Relaxed structures: MoP

In MoP, one Mo atom in 18 was replaced by Na or Pt. All runs used one cell of 36 atoms, in which the atoms and the lattice relaxed.

MoP (P3m1), relaxed in optPBE-vdW (VASP):
{"group": "P3m1", "cell": {"a": 3.259, "c": 3.211}, "sites": [["Mo", "1a", 0, 0, 0.9999], ["P", "1b", "1/3", "2/3", 0.5001]]}

Na substituting for Mo in MoP (P3m1), 1 in 18, relaxed in r2SCAN (our DFT code):
{"group": "R3m", "cell": {"a": 9.762, "c": 19.131}, "sites": [["Mo", "3a", 0, 0, 0.166], ["Mo", "3a", 0, 0, 0.3324], ["Mo", "3a", 0, 0, 0.4992], ["Mo", "3a", 0, 0, 0.6678], ["Mo", "3a", 0, 0, 0.8346], ["Mo", "18c", 0.003, 0.3347, 0.3333], ["Mo", "18c", 0.0033, 0.3364, 0.1665], ["Na", "3a", 0, 0, 0.0001], ["P", "9b", 0.219, 0.1095, 0.5837], ["P", "9b", 0.219, 0.438, 0.5795], ["P", "9b", 0.2192, 0.4384, 0.7542], ["P", "9b", 0.2206, 0.4413, 0.9171], ["P", "9b", 0.222, 0.444, 0.0816], ["P", "9b", 0.2221, 0.111, 0.7507]]}

Na substituting for Mo in MoP (P3m1), 1 in 18, relaxed in PBEsol (our DFT code):
{"group": "R3m", "cell": {"a": 9.667, "c": 19.093}, "sites": [["Mo", "3a", 0, 0, 0.1662], ["Mo", "3a", 0, 0, 0.3325], ["Mo", "3a", 0, 0, 0.4991], ["Mo", "3a", 0, 0, 0.6677], ["Mo", "3a", 0, 0, 0.8346], ["Mo", "18c", 0.003, 0.336, 0.1666], ["Mo", "18c", 0.0031, 0.3348, 0.3333], ["Na", "3a", 0, 0, 0.0001], ["P", "9b", 0.2192, 0.1096, 0.5835], ["P", "9b", 0.2193, 0.4386, 0.5801], ["P", "9b", 0.2195, 0.4391, 0.7536], ["P", "9b", 0.2208, 0.4415, 0.917], ["P", "9b", 0.2219, 0.111, 0.7508], ["P", "9b", 0.2219, 0.4438, 0.0818]]}

Na substituting for Mo in MoP (P3m1), 1 in 18, relaxed in optPBE-vdW (VASP):
{"group": "R3m", "cell": {"a": 9.831, "c": 19.318}, "sites": [["Mo", "3a", 0, 0, 0.1661], ["Mo", "3a", 0, 0, 0.3324], ["Mo", "3a", 0, 0, 0.4992], ["Mo", "3a", 0, 0, 0.6677], ["Mo", "3a", 0, 0, 0.8346], ["Mo", "18c", 0.003, 0.3347, 0.3333], ["Mo", "18c", 0.0031, 0.3363, 0.1665], ["Na", "3a", 0, 0, 0.0002], ["P", "9b", 0.2192, 0.1096, 0.5836], ["P", "9b", 0.2192, 0.4384, 0.5798], ["P", "9b", 0.2193, 0.4387, 0.754], ["P", "9b", 0.2208, 0.4415, 0.9171], ["P", "9b", 0.2219, 0.111, 0.7507], ["P", "9b", 0.222, 0.444, 0.0817]]}

Na substituting for Mo in MoP (P3m1), 1 in 18, relaxed in HSE06 (our DFT code):
{"group": "R3m", "cell": {"a": 9.661, "c": 19.074}, "sites": [["Mo", "3a", 0, 0, 0.1661], ["Mo", "3a", 0, 0, 0.3324], ["Mo", "3a", 0, 0, 0.4991], ["Mo", "3a", 0, 0, 0.6679], ["Mo", "3a", 0, 0, 0.8346], ["Mo", "18c", 0.0029, 0.3348, 0.3333], ["Mo", "18c", 0.0036, 0.3365, 0.1665], ["Na", "3a", 0, 0, 0], ["P", "9b", 0.2186, 0.1093, 0.5837], ["P", "9b", 0.219, 0.4381, 0.5794], ["P", "9b", 0.2194, 0.4388, 0.7542], ["P", "9b", 0.2205, 0.441, 0.9171], ["P", "9b", 0.222, 0.444, 0.0815], ["P", "9b", 0.2222, 0.1111, 0.7509]]}

Pt substituting for Mo in MoP (P3m1), 1 in 18, relaxed in r2SCAN (our DFT code):
{"group": "R3m", "cell": {"a": 9.72, "c": 19.142}, "sites": [["Mo", "3a", 0, 0, 0.1687], ["Mo", "3a", 0, 0, 0.3333], ["Mo", "3a", 0, 0, 0.4997], ["Mo", "3a", 0, 0, 0.6672], ["Mo", "3a", 0, 0, 0.8334], ["Mo", "18c", 0.0006, 0.3349, 0.8336], ["Mo", "18c", 0.0027, 0.3342, 0.334], ["P", "9b", 0.2186, 0.1093, 0.0852], ["P", "9b", 0.2188, 0.4377, 0.5807], ["P", "9b", 0.2203, 0.1101, 0.5835], ["P", "9b", 0.2212, 0.4423, 0.9184], ["P", "9b", 0.2216, 0.1108, 0.7507], ["P", "9b", 0.222, 0.444, 0.083], ["Pt", "3a", 0, 0, 0.9872]]}

Pt substituting for Mo in MoP (P3m1), 1 in 18, relaxed in PBEsol (our DFT code):
{"group": "R3m", "cell": {"a": 9.623, "c": 19.122}, "sites": [["Mo", "3a", 0, 0, 0.1696], ["Mo", "3a", 0, 0, 0.3337], ["Mo", "3a", 0, 0, 0.4998], ["Mo", "3a", 0, 0, 0.6671], ["Mo", "3a", 0, 0, 0.8331], ["Mo", "18c", 0.0008, 0.3321, 0.1669], ["Mo", "18c", 0.0023, 0.3345, 0.3341], ["P", "9b", 0.2158, 0.1079, 0.0848], ["P", "9b", 0.2185, 0.4371, 0.5805], ["P", "9b", 0.2204, 0.1102, 0.5834], ["P", "9b", 0.2211, 0.4422, 0.9186], ["P", "9b", 0.2218, 0.1109, 0.7508], ["P", "9b", 0.2219, 0.4438, 0.0831], ["Pt", "3a", 0, 0, 0.9872]]}

Pt substituting for Mo in MoP (P3m1), 1 in 18, relaxed in optPBE-vdW (VASP):
{"group": "R3m", "cell": {"a": 9.791, "c": 19.333}, "sites": [["Mo", "3a", 0, 0, 0.1687], ["Mo", "3a", 0, 0, 0.3334], ["Mo", "3a", 0, 0, 0.4997], ["Mo", "3a", 0, 0, 0.6672], ["Mo", "3a", 0, 0, 0.8333], ["Mo", "18c", 0.0005, 0.3349, 0.8336], ["Mo", "18c", 0.0026, 0.3342, 0.334], ["P", "9b", 0.2186, 0.1093, 0.0852], ["P", "9b", 0.2187, 0.4374, 0.5806], ["P", "9b", 0.2203, 0.1101, 0.5835], ["P", "9b", 0.2212, 0.4424, 0.9183], ["P", "9b", 0.2217, 0.1108, 0.7507], ["P", "9b", 0.222, 0.444, 0.083], ["Pt", "3a", 0, 0, 0.988]]}

Pt substituting for Mo in MoP (P3m1), 1 in 18, relaxed in HSE06 (our DFT code):
{"group": "R3m", "cell": {"a": 9.612, "c": 19.113}, "sites": [["Mo", "3a", 0, 0, 0.1693], ["Mo", "3a", 0, 0, 0.3335], ["Mo", "3a", 0, 0, 0.4998], ["Mo", "3a", 0, 0, 0.6671], ["Mo", "3a", 0, 0, 0.8329], ["Mo", "18c", 0.001, 0.3353, 0.8337], ["Mo", "18c", 0.0023, 0.3345, 0.3341], ["P", "9b", 0.2165, 0.1082, 0.0853], ["P", "9b", 0.2186, 0.4372, 0.5802], ["P", "9b", 0.2202, 0.1101, 0.5835], ["P", "9b", 0.221, 0.4419, 0.9188], ["P", "9b", 0.2218, 0.1109, 0.7508], ["P", "9b", 0.2219, 0.4438, 0.0831], ["Pt", "3a", 0, 0, 0.986]]}
